Relaxed structures: Y2InGaO6

Shear strain was applied to Y2InGaO6 between [1-100] and [0001]. The strain is the decrease of the right angle between them, in hundredths of a radian. Only the atoms relaxed in the strained cells.

Y2InGaO6 (R3), +1.5% shear strain between [1-100] and [0001], relaxed in PBEsol (VASP):
10
Lattice="-1.6225 -4.8783 -2.7471 3.1355 -4.8426 0 -1.6225 -4.8783 2.7471" pbc="T T T"
O 0.11 -6.06 -1.763
O -1.711 -8.601 -1.218
O 1.806 -8.573 -0.815
Y -0.099 -12.516 0.002
Y -0.065 -9.336 0.002
Ga -0.042 -5.127 0
In -0.015 -2.045 0
O -1.646 -6.09 0.74
O 1.4 -6.057 1.017
O -0.285 -8.589 2.033

Y2InGaO6 (R3), +3% shear strain between [1-100] and [0001], relaxed in PBEsol (VASP):
10
Lattice="-1.659 -4.8902 -2.7471 3.0991 -4.8188 0 -1.659 -4.8902 2.7471" pbc="T T T"
O 0.061 -6.051 -1.766
O -1.775 -8.615 -1.223
O 1.738 -8.558 -0.81
Y -0.199 -12.517 0.003
Y -0.13 -9.336 0.004
Ga -0.083 -5.128 0.001
In -0.03 -2.045 0.001
O -1.689 -6.111 0.737
O 1.354 -6.046 1.018
O -0.342 -8.59 2.035

Y2InGaO6 (R3), +4.5% shear strain between [1-100] and [0001], relaxed in PBEsol (VASP):
10
Lattice="-1.6955 -4.9021 -2.7471 3.0626 -4.795 0 -1.6955 -4.9021 2.7471" pbc="T T T"
O 0.013 -6.041 -1.769
O -1.839 -8.628 -1.228
O 1.669 -8.543 -0.806
Y -0.298 -12.518 0.005
Y -0.195 -9.335 0.005
Ga -0.125 -5.129 0.002
In -0.045 -2.045 0.001
O -1.732 -6.132 0.734
O 1.308 -6.034 1.02
O -0.399 -8.591 2.036
